Relaxed structures: Pb4CdSnTe6

In Pb4CdSnTe6, every Cd atom was replaced by Mg, Zn or Hg. Each began in the structure of Pb4CdSnTe6, and the atoms and the lattice relaxed within its symmetry.

Pb4MgSnTe6 (P-3m1), held on the lattice of Pb4CdSnTe6, relaxed in PBE (doubtful):
{"group": "P-3m1", "cell": {"a": 4.574, "c": 22.405}, "sites": [["Mg", "1a", 0, 0, 0], ["Pb", "2d", "1/3", "2/3", 0.1592], ["Pb", "2d", "1/3", "2/3", 0.6685], ["Sn", "1b", 0, 0, 0.5], ["Te", "2c", 0, 0, 0.2454], ["Te", "2d", "1/3", "2/3", 0.4186], ["Te", "2d", "1/3", "2/3", 0.9295]]}
